Relaxed structures: Au3Ag2Bi3

One point defect at a time was put into Au3Ag2Bi3: Au-on-Ag antisite; Ag-on-Au antisite. The perfect cell has 32 atoms. Its lattice was held, and the atoms relaxed.

Au3Ag2Bi3 (P63/mcm), relaxed in r2SCAN:
{"group": "P6_3/mcm", "cell": {"a": 8.503, "c": 5.797}, "sites": [["Ag", "4d", "1/3", "2/3", 0], ["Au", "6g", 0, 0.405, 0.25], ["Bi", "6g", 0, 0.2612, 0.75]]}

Au3Ag2Bi3 (P63/mcm), relaxed in PBEsol:
{"group": "P6_3/mcm", "cell": {"a": 8.421, "c": 5.671}, "sites": [["Ag", "4d", "1/3", "2/3", 0], ["Au", "6g", 0, 0.409, 0.75], ["Bi", "6g", 0, 0.2551, 0.25]]}

Au3Ag2Bi3 (P63/mcm), relaxed in r2SCAN+SOC:
{"group": "P6_3/mcm", "cell": {"a": 8.522, "c": 5.804}, "sites": [["Ag", "4d", "1/3", "2/3", 0], ["Au", "6g", 0, 0.4075, 0.25], ["Bi", "6g", 0, 0.2615, 0.75]]}

A neutral Au-on-Ag antisite in Au3Ag2Bi3 (P63/mcm), 32-atom cell, relaxed in r2SCAN:
{"group": "P312", "cell": {"a": 8.503, "c": 11.593}, "sites": [["Ag", "1d", "1/3", "2/3", 0.5], ["Ag", "1e", "2/3", "1/3", 0], ["Ag", "1f", "2/3", "1/3", 0.5], ["Ag", "2h", "1/3", "2/3", 0.2501], ["Ag", "2i", "2/3", "1/3", 0.2489], ["Au", "1c", "1/3", "2/3", 0], ["Au", "6l", 0.003, 0.4069, 0.1238], ["Au", "6l", 0.4043, 0.0003, 0.6251], ["Bi", "6l", 0.0004, 0.2628, 0.3738], ["Bi", "6l", 0.2625, 0.0056, 0.8744]]}

A neutral Au-on-Ag antisite in Au3Ag2Bi3 (P63/mcm), 32-atom cell, relaxed in PBEsol:
{"group": "P312", "cell": {"a": 8.421, "c": 11.342}, "sites": [["Ag", "1d", "1/3", "2/3", 0.5], ["Ag", "1e", "2/3", "1/3", 0], ["Ag", "1f", "2/3", "1/3", 0.5], ["Ag", "2h", "1/3", "2/3", 0.2505], ["Ag", "2i", "2/3", "1/3", 0.2492], ["Au", "1c", "1/3", "2/3", 0], ["Au", "6l", 0.0019, 0.4098, 0.1244], ["Au", "6l", 0.409, 0.0004, 0.6251], ["Bi", "6l", 0.0004, 0.2559, 0.3745], ["Bi", "6l", 0.2562, 0.0034, 0.8745]]}

A neutral Au-on-Ag antisite in Au3Ag2Bi3 (P63/mcm), 32-atom cell, relaxed in r2SCAN+SOC:
{"group": "P312", "cell": {"a": 8.522, "c": 11.609}, "sites": [["Ag", "1d", "1/3", "2/3", 0.5], ["Ag", "1e", "2/3", "1/3", 0], ["Ag", "1f", "2/3", "1/3", 0.5], ["Ag", "2h", "1/3", "2/3", 0.2499], ["Ag", "2i", "2/3", "1/3", 0.2485], ["Au", "1c", "1/3", "2/3", 0], ["Au", "6l", 0.0043, 0.4113, 0.1222], ["Au", "6l", 0.4071, 0.0007, 0.6254], ["Bi", "6l", 0.0011, 0.2636, 0.3741], ["Bi", "6l", 0.2623, 0.0076, 0.8736]]}

A neutral Ag-on-Au antisite in Au3Ag2Bi3 (P63/mcm), 32-atom cell, relaxed in r2SCAN (doubtful: the cells may differ in a second way, such as a distortion that only some of them made, so their differences needn't come from the stated change):
{"group": "Amm2", "cell": {"a": 11.593, "b": 14.727, "c": 8.503}, "sites": [["Ag", "2a", 0, 0, 0.4281], ["Ag", "8f", 0.1244, 0.1701, 0.5007], ["Ag", "8f", 0.3744, 0.1643, 0.5003], ["Au", "2b", 0.5, 0, 0.4262], ["Au", "4c", 0.2376, 0, 0.57], ["Au", "4d", 0, 0.1983, 0.818], ["Au", "4e", 0.5, 0.2031, 0.8143], ["Au", "8f", 0.2541, 0.2007, 0.186], ["Bi", "2a", 0, 0, 0.7657], ["Bi", "2b", 0.5, 0, 0.7587], ["Bi", "4c", 0.2452, 0, 0.2375], ["Bi", "4d", 0, 0.1338, 0.1568], ["Bi", "4e", 0.5, 0.1272, 0.1555], ["Bi", "8f", 0.2538, 0.1289, 0.8423]]}

A neutral Ag-on-Au antisite in Au3Ag2Bi3 (P63/mcm), 32-atom cell, relaxed in PBEsol:
{"group": "Amm2", "cell": {"a": 11.342, "b": 14.586, "c": 8.421}, "sites": [["Ag", "2a", 0, 0, 0.5841], ["Ag", "8f", 0.1247, 0.1684, 0.4996], ["Ag", "8f", 0.3748, 0.1653, 0.499], ["Au", "2b", 0.5, 0, 0.5926], ["Au", "4c", 0.243, 0, 0.4138], ["Au", "4d", 0, 0.2034, 0.2013], ["Au", "4e", 0.5, 0.2056, 0.2036], ["Au", "8f", 0.2517, 0.2041, 0.796], ["Bi", "2a", 0, 0, 0.246], ["Bi", "2b", 0.5, 0, 0.2577], ["Bi", "4c", 0.2503, 0, 0.7491], ["Bi", "4d", 0, 0.129, 0.8688], ["Bi", "4e", 0.5, 0.1273, 0.8737], ["Bi", "8f", 0.2513, 0.1271, 0.1301]]}

A neutral Ag-on-Au antisite in Au3Ag2Bi3 (P63/mcm), 32-atom cell, relaxed in r2SCAN+SOC (doubtful: the cells may differ in a second way, such as a distortion that only some of them made, so their differences needn't come from the stated change):
{"group": "Amm2", "cell": {"a": 11.609, "b": 14.761, "c": 8.522}, "sites": [["Ag", "2b", 0.5, 0, 0.4279], ["Ag", "8f", 0.1255, 0.1636, 0.5006], ["Ag", "8f", 0.3753, 0.1713, 0.5024], ["Au", "2a", 0, 0, 0.4187], ["Au", "4c", 0.2662, 0, 0.5723], ["Au", "4d", 0, 0.2059, 0.8074], ["Au", "4e", 0.5, 0.1992, 0.8153], ["Au", "8f", 0.245, 0.2015, 0.1916], ["Bi", "2a", 0, 0, 0.7488], ["Bi", "2b", 0.5, 0, 0.7652], ["Bi", "4c", 0.2532, 0, 0.243], ["Bi", "4d", 0, 0.1277, 0.1438], ["Bi", "4e", 0.5, 0.1349, 0.1526], ["Bi", "8f", 0.2454, 0.1297, 0.8481]]}
